Relaxed structures: Hf4AlPb

In Hf4AlPb, every Al atom was replaced by Ga or Ge. Each began in the structure of Hf4AlPb, and the atoms and the lattice relaxed within its symmetry.

Hf4AlPb (I422), relaxed in optB88-vdW (VASP):
{"group": "I422", "cell": {"a": 6.899, "c": 5.465}, "sites": [["Al", "2a", 0, 0, 0], ["Hf", "8j", 0.1484, 0.3516, 0.25], ["Pb", "2b", 0, 0, 0.5]]}

Hf4AlPb (I422), relaxed in TM (VASP):
{"group": "I422", "cell": {"a": 6.847, "c": 5.408}, "sites": [["Al", "2a", 0, 0, 0], ["Hf", "8j", 0.1498, 0.3502, 0.25], ["Pb", "2b", 0, 0, 0.5]]}

Hf4AlPb (I422), relaxed in r2SCAN+SOC (our DFT code):
{"group": "I422", "cell": {"a": 6.885, "c": 5.423}, "sites": [["Al", "2a", 0, 0, 0], ["Hf", "8j", 0.1495, 0.3505, 0.25], ["Pb", "2b", 0, 0, 0.5]]}

Hf4AlPb (I422), relaxed in LDA (SIESTA):
{"group": "I422", "cell": {"a": 6.752, "c": 5.369}, "sites": [["Al", "2a", 0, 0, 0], ["Hf", "8j", 0.1484, 0.3516, 0.25], ["Pb", "2b", 0, 0, 0.5]]}

Hf4GaPb (I422), relaxed in PBEsol (our DFT code):
{"group": "I422", "cell": {"a": 6.788, "c": 5.423}, "sites": [["Ga", "2a", 0, 0, 0], ["Hf", "8j", 0.15, 0.35, 0.25], ["Pb", "2b", 0, 0, 0.5]]}

Hf4GaPb (I422), relaxed in TM (VASP):
{"group": "I422", "cell": {"a": 6.801, "c": 5.422}, "sites": [["Ga", "2a", 0, 0, 0], ["Hf", "8j", 0.1505, 0.3495, 0.25], ["Pb", "2b", 0, 0, 0.5]]}

Hf4GaPb (I422), relaxed in r2SCAN+SOC (our DFT code):
{"group": "I422", "cell": {"a": 6.834, "c": 5.445}, "sites": [["Ga", "2a", 0, 0, 0], ["Hf", "8j", 0.1503, 0.3497, 0.25], ["Pb", "2b", 0, 0, 0.5]]}

Hf4GaPb (I422), relaxed in HSE06 (our DFT code):
{"group": "I422", "cell": {"a": 6.876, "c": 5.449}, "sites": [["Ga", "2a", 0, 0, 0], ["Hf", "8j", 0.1502, 0.3498, 0.25], ["Pb", "2b", 0, 0, 0.5]]}

Hf4PbGe (I422), relaxed in PBEsol (our DFT code):
{"group": "I422", "cell": {"a": 6.728, "c": 5.478}, "sites": [["Ge", "2a", 0, 0, 0], ["Hf", "8j", 0.1511, 0.3489, 0.25], ["Pb", "2b", 0, 0, 0.5]]}

Hf4PbGe (I422), relaxed in optB88-vdW (VASP):
{"group": "I422", "cell": {"a": 6.794, "c": 5.551}, "sites": [["Ge", "2b", 0, 0, 0.5], ["Hf", "8j", 0.15, 0.35, 0.75], ["Pb", "2a", 0, 0, 0]]}

Hf4PbGe (I422), relaxed in TM (VASP):
{"group": "I422", "cell": {"a": 6.736, "c": 5.466}, "sites": [["Ge", "2a", 0, 0, 0], ["Hf", "8j", 0.1516, 0.3484, 0.25], ["Pb", "2b", 0, 0, 0.5]]}

Hf4PbGe (I422), relaxed in r2SCAN+SOC (our DFT code):
{"group": "I422", "cell": {"a": 6.771, "c": 5.503}, "sites": [["Ge", "2a", 0, 0, 0], ["Hf", "8j", 0.1514, 0.3486, 0.25], ["Pb", "2b", 0, 0, 0.5]]}

Hf4PbGe (I422), relaxed in HSE06 (our DFT code):
{"group": "I422", "cell": {"a": 6.822, "c": 5.469}, "sites": [["Ge", "2a", 0, 0, 0], ["Hf", "8j", 0.1508, 0.3492, 0.25], ["Pb", "2b", 0, 0, 0.5]]}

Hf4PbGe (I422), relaxed in LDA (SIESTA):
{"group": "I422", "cell": {"a": 6.653, "c": 5.442}, "sites": [["Ge", "2b", 0, 0, 0.5], ["Hf", "8j", 0.1503, 0.3497, 0.75], ["Pb", "2a", 0, 0, 0]]}

Hf4GaPb (I422), held on the lattice of Hf4AlPb, relaxed in r2SCAN (our DFT code):
{"group": "I422", "cell": {"a": 6.895, "c": 5.433}, "sites": [["Ga", "2a", 0, 0, 0], ["Hf", "8j", 0.15, 0.35, 0.25], ["Pb", "2b", 0, 0, 0.5]]}

Hf4GaPb (I422), held on the lattice of Hf4AlPb, relaxed in PBEsol (our DFT code):
{"group": "I422", "cell": {"a": 6.836, "c": 5.412}, "sites": [["Ga", "2a", 0, 0, 0], ["Hf", "8j", 0.1498, 0.3502, 0.25], ["Pb", "2b", 0, 0, 0.5]]}

Hf4GaPb (I422), held on the lattice of Hf4AlPb, relaxed in TM (VASP):
{"group": "I422", "cell": {"a": 6.847, "c": 5.408}, "sites": [["Ga", "2a", 0, 0, 0], ["Hf", "8j", 0.1504, 0.3496, 0.25], ["Pb", "2b", 0, 0, 0.5]]}

Hf4GaPb (I422), held on the lattice of Hf4AlPb, relaxed in r2SCAN+SOC (our DFT code):
{"group": "I422", "cell": {"a": 6.885, "c": 5.424}, "sites": [["Ga", "2a", 0, 0, 0], ["Hf", "8j", 0.1501, 0.3499, 0.25], ["Pb", "2b", 0, 0, 0.5]]}

Hf4GaPb (I422), held on the lattice of Hf4AlPb, relaxed in HSE06 (our DFT code):
{"group": "I422", "cell": {"a": 6.92, "c": 5.431}, "sites": [["Ga", "2a", 0, 0, 0], ["Hf", "8j", 0.15, 0.35, 0.25], ["Pb", "2b", 0, 0, 0.5]]}
